Relaxed structures: Zr2Rh

In Zr2Rh, every Zr atom was replaced by Ti, Hf or Pb. Each began in the structure of Zr2Rh, and the atoms and the lattice relaxed within its symmetry.

Zr2Rh (I4/mcm), relaxed in revTPSS (VASP):
{"group": "I4/mcm", "cell": {"a": 6.481, "c": 5.545}, "sites": [["Rh", "4a", 0, 0, 0.25], ["Zr", "8h", 0.1639, 0.3361, 0.5]]}

Zr2Rh (I4/mcm), relaxed in optB88-vdW (CP2K):
{"group": "I4/mcm", "cell": {"a": 6.527, "c": 5.617}, "sites": [["Rh", "4a", 0, 0, 0.25], ["Zr", "8h", 0.1629, 0.3371, 0.5]]}

Ti2Rh (I4/mcm), relaxed in r2SCAN (VASP):
{"group": "I4/mcm", "cell": {"a": 6.038, "c": 5.437}, "sites": [["Rh", "4a", 0, 0, 0.25], ["Ti", "8h", 0.1683, 0.3317, 0.5]]}

Ti2Rh (I4/mcm), relaxed in PBEsol (VASP):
{"group": "I4/mcm", "cell": {"a": 5.993, "c": 5.326}, "sites": [["Rh", "4a", 0, 0, 0.25], ["Ti", "8h", 0.1617, 0.3383, 0.5]]}

Ti2Rh (I4/mcm), relaxed in revTPSS (VASP):
{"group": "I4/mcm", "cell": {"a": 6.008, "c": 5.335}, "sites": [["Rh", "4a", 0, 0, 0.25], ["Ti", "8h", 0.1623, 0.3377, 0.5]]}

Ti2Rh (I4/mcm), relaxed in optB88-vdW (CP2K):
{"group": "I4/mcm", "cell": {"a": 6.043, "c": 5.422}, "sites": [["Rh", "4a", 0, 0, 0.25], ["Ti", "8h", 0.1618, 0.3382, 0.5]]}

Hf2Rh (I4/mcm), relaxed in PBEsol (VASP):
{"group": "I4/mcm", "cell": {"a": 6.37, "c": 5.561}, "sites": [["Hf", "8h", 0.1681, 0.3319, 0.5], ["Rh", "4a", 0, 0, 0.25]]}

Hf2Rh (I4/mcm), relaxed in revTPSS (VASP):
{"group": "I4/mcm", "cell": {"a": 6.387, "c": 5.553}, "sites": [["Hf", "8h", 0.1675, 0.3325, 0.5], ["Rh", "4a", 0, 0, 0.25]]}

Hf2Rh (I4/mcm), relaxed in optB88-vdW (CP2K):
{"group": "I4/mcm", "cell": {"a": 6.424, "c": 5.682}, "sites": [["Hf", "8h", 0.1699, 0.3301, 0.5], ["Rh", "4a", 0, 0, 0.25]]}

Pb2Rh (I4/mcm), relaxed in revTPSS (VASP):
{"group": "I4/mcm", "cell": {"a": 6.669, "c": 5.777}, "sites": [["Pb", "8h", 0.1652, 0.3348, 0.5], ["Rh", "4a", 0, 0, 0.25]]}

Pb2Rh (I4/mcm), relaxed in optB88-vdW (CP2K):
{"group": "I4/mcm", "cell": {"a": 6.936, "c": 6.005}, "sites": [["Pb", "8h", 0.1651, 0.3349, 0.5], ["Rh", "4a", 0, 0, 0.25]]}

Ti2Rh (I4/mcm), held on the lattice of Zr2Rh, relaxed in r2SCAN (VASP):
{"group": "I4/mcm", "cell": {"a": 6.493, "c": 5.657}, "sites": [["Rh", "4a", 0, 0, 0.25], ["Ti", "8h", 0.1829, 0.3171, 0.5]]}

Ti2Rh (I4/mcm), held on the lattice of Zr2Rh, relaxed in PBEsol (VASP):
{"group": "I4/mcm", "cell": {"a": 6.454, "c": 5.534}, "sites": [["Rh", "4a", 0, 0, 0.25], ["Ti", "8h", 0.181, 0.319, 0.5]]}

Ti2Rh (I4/mcm), held on the lattice of Zr2Rh, relaxed in revTPSS (VASP):
{"group": "I4/mcm", "cell": {"a": 6.481, "c": 5.545}, "sites": [["Rh", "4a", 0, 0, 0.25], ["Ti", "8h", 0.1801, 0.3199, 0.5]]}

Ti2Rh (I4/mcm), held on the lattice of Zr2Rh, relaxed in optB88-vdW (CP2K):
{"group": "I4/mcm", "cell": {"a": 6.527, "c": 5.617}, "sites": [["Rh", "4a", 0, 0, 0.25], ["Ti", "8h", 0.1816, 0.3184, 0.5]]}
